Computed properties of BiGaS3 (P21/m)

This crystal was derived from BiInS3 (P21/m) by replacing In by Ga.

The geometry is from PBEsol (GPAW, 550 eV cutoff) under symmetry constraints. Single-point runs followed with the hybrid PBE0@PBE (GPAW). Values from the machine-learned potential PET-OMat-S follow a separate relaxation.

Computing times, on virtual CPUs of a shared server
Method | k-points | One run
PBEsol (GPAW) | 4×7×3 | 2.5 min on 2 CPUs
LAK (VASP) | 4×7×3 | not given
PBE0@PBE (GPAW) | 2×4×2 | 2.2 min on 2 CPUs
PET-OMat-S | n/a | under 1 s on 1 CPU
One run is the wall time to compute the 10-atom cell from scratch, at fixed geometry with those k-points, plus any analysis of its bands, orbitals and charges, which differs between methods.

An atom moved by 1.6 Å as the cell relaxed, so its bonds may not be those that it was built with. The cell's proportions changed by 52% as it relaxed. The PBE0@PBE k-mesh misses a band edge, which was reached by a step of 0.19 eV along the PBEsol bands. Spin-orbit coupling is left out of the properties listed below, though the crystal holds Bi. The formation energy's elemental references include the S8 molecule. In PBEsol, the conduction edge lies off the points of symmetry and was only roughly located, which at times puts the electron mass 10% or more off. In PBEsol, the valence edge lies off the points of symmetry and was only roughly located, which at times puts the hole mass 10% or more off.

data_BiGaS3
_symmetry_space_group_name_H-M 'P21/m'
_symmetry_Int_Tables_number 11
_cell_length_a 5.519
_cell_length_b 3.871
_cell_length_c 12.138
_cell_angle_alpha 90
_cell_angle_beta 98.12
_cell_angle_gamma 90
loop_
_atom_site_label
_atom_site_fract_x
_atom_site_fract_y
_atom_site_fract_z
S1 0.2644 0.25 0.5504
S2 0.3962 0.25 0.2367
S3 0.1746 0.25 0.9172
Ga1 0.0795 0.25 0.1012
Bi1 0.2653 0.75 0.3855

Property | Method and value
Band gap (eV) | PBEsol gives 1.19, PBE0@PBE gives 2.76
Formation energy (eV/atom) | PBEsol gives −0.503, PET-OMat-S gives −0.484
Volume per atom (Å³) | PBEsol gives 25.67, PET-OMat-S gives 27.44
Bulk modulus (GPa) | PET-OMat-S gives 18
Harmonic-mean electron mass (m_e) | PBEsol gives 0.399
Harmonic-mean hole mass (m_e) | PBEsol gives 1.70

In PBEsol the gap is indirect; the valence edge is mainly S p; the conduction edge is mainly Ga s and S p.

At 0 K, PET-OMat-S finds no imaginary vibration in a supercell of 80 atoms.